Tetragonal Rb2PBr5 from first principles

The starting structure is a calculated one from the Alexandria database (agm003468795).

Structure relaxed by HSE06 in our DFT code. Also run on that structure: r2SCAN+D3(BJ) (GPAW). Relaxed separately: r2SCAN (our DFT code) and the machine-learned potential PET-OMat-S.

Computing times, on virtual CPUs of a shared AMD EPYC server
Method | k-points | One run
HSE06 (our DFT code) | 5×5×5 | 2.1 min on 4 CPUs
r2SCAN (our DFT code) | 5×5×5 | 62 s on 1 CPU
r2SCAN+D3(BJ) (GPAW) | 5×5×5 | not given
rMGGAC (VASP) | 5×5×5 | not given
HISS (our DFT code) | 3×3×3 | 70 s on 1 CPU
PET-OMat-S | n/a | under 1 s on 1 CPU
One run is the wall time to compute the 8-atom cell from scratch, at fixed geometry with those k-points, plus any analysis of its bands, orbitals and charges, which differs between methods. Semilocal runs correct the energies, forces and stresses of HISS (our DFT code) for a coarse k-mesh, and a single run's time leaves them out.

The formation energy's elemental references include the Br2 molecule and orthorhombic P.

Property | Method and value
Band gap (eV) | HSE06 gives 3.22, r2SCAN gives 2.58, r2SCAN+D3(BJ) gives 2.67
Formation energy (eV/atom) | HSE06 gives −1.163, r2SCAN gives −1.297, PET-OMat-S gives −1.187
Volume per atom (Å³) | HSE06 gives 36.97, r2SCAN gives 35.85, PET-OMat-S gives 38.19
Bulk modulus (GPa) | PET-OMat-S gives 9
Harmonic-mean electron mass (m_e) | r2SCAN gives 0.627
Harmonic-mean hole mass (m_e) | r2SCAN gives 2.15
Shear modulus (GPa) | PET-OMat-S gives 5

In HSE06 the gap is indirect. PBEsol+D3(BJ) in the program GPAW disagrees on the volume per atom, giving 31.87 Å³.

At 0 K, HSE06 finds no imaginary vibration at the zone centre.

The crystal is tetragonal (I4mm). Its primitive cell in POSCAR format:
Rb2PBr5
1.0
-3.9574 3.9574 4.7207
3.9574 -3.9574 4.7207
3.9574 3.9574 -4.7207
P Br Rb
1 5 2
Direct
0.7642 0.7642 0
0.0014 0.0014 0
0.9807 0.5211 0
0.9807 0.9807 0.4596
0.5211 0.9807 0
0.5211 0.5211 0.5404
0.5011 0.0011 0.5
0.0011 0.5011 0.5

P has 5 Br at 2.24 to 2.58 Å.